Computed properties of CsLaIn2Br6 (R3)

This crystal was modelled from CsLaIn2I6 (R3) by replacing I by Br.

The geometry is from HSE06 (our DFT code, 420 eV cutoff) under symmetry constraints. Values from r2SCAN (our DFT code), the hybrid HSE12+SOC (our DFT code) and the machine-learned potential PET-MAD-S 1.6 follow a separate relaxation.

Computing times, on virtual CPUs of a shared AMD EPYC server
Method | k-points | One run
HSE06 (our DFT code) | 4×4×4 | 2 min on 4 CPUs
r2SCAN (our DFT code) | 4×4×4 | 59 s on 1 CPU
r2SCAN+rVV10 (VASP) | 4×4×4 | not given
HSE12+SOC (our DFT code) | 2×2×2 | 4.2 min on 2 CPUs
PET-MAD-S 1.6 | n/a | under 1 s on 1 CPU
One run is the wall time to compute the 10-atom cell from scratch, at fixed geometry with those k-points, plus any analysis of its bands, orbitals and charges, which differs between methods. Semilocal runs correct the energies, forces and stresses of HSE12+SOC (our DFT code) for a coarse k-mesh, and a single run's time leaves them out.

The formation energy's elemental references include the Br2 molecule. HSE12 is a refit of the screened hybrid HSE06, with more exact exchange.

The crystal is trigonal, R3 (No. 146, hexagonal axes), with a = 8.392 Å, c = 21.919 Å. Its sites are In 3a (0, 0, 0.2889), 3a (0, 0, 0.7975); Br 9b (0.0184, 0.3814, 0.2207), 9b (0.0496, 0.6320, 0.0634); Cs 3a (0, 0, 0.0015); La 3a (0, 0, 0.4863). Cs has 6 Br at 3.58 to 3.73 Å; La has 6 Br at 2.93 to 2.99 Å; In has 6 Br at 3.26 to 3.46 Å.

Property | Method and value
Band gap (eV) | HSE06 gives 3.93, r2SCAN gives 2.97, HSE12+SOC gives 4.16
Formation energy (eV/atom) | HSE06 gives −1.619, r2SCAN gives −1.712, PET-MAD-S 1.6 gives −1.709
Volume per atom (Å³) | HSE06 gives 44.56, r2SCAN gives 42.95, HSE12+SOC gives 44.42, PET-MAD-S 1.6 gives 42.54
Bulk modulus (GPa) | HSE12+SOC gives 10
Harmonic-mean hole mass (m_e) | r2SCAN gives 1.06
Shear modulus (GPa) | HSE12+SOC gives 2
Debye temperature from elasticity (K) | HSE12+SOC gives 71

In HSE06 the gap is indirect. Local-orbital LDA in the program CP2K disagrees on the volume per atom, giving 37.43 Å³.

At 0 K, HSE06 finds no imaginary vibration at the zone centre, though local-orbital LDA in the program CP2K finds almost no stiffness against one strain.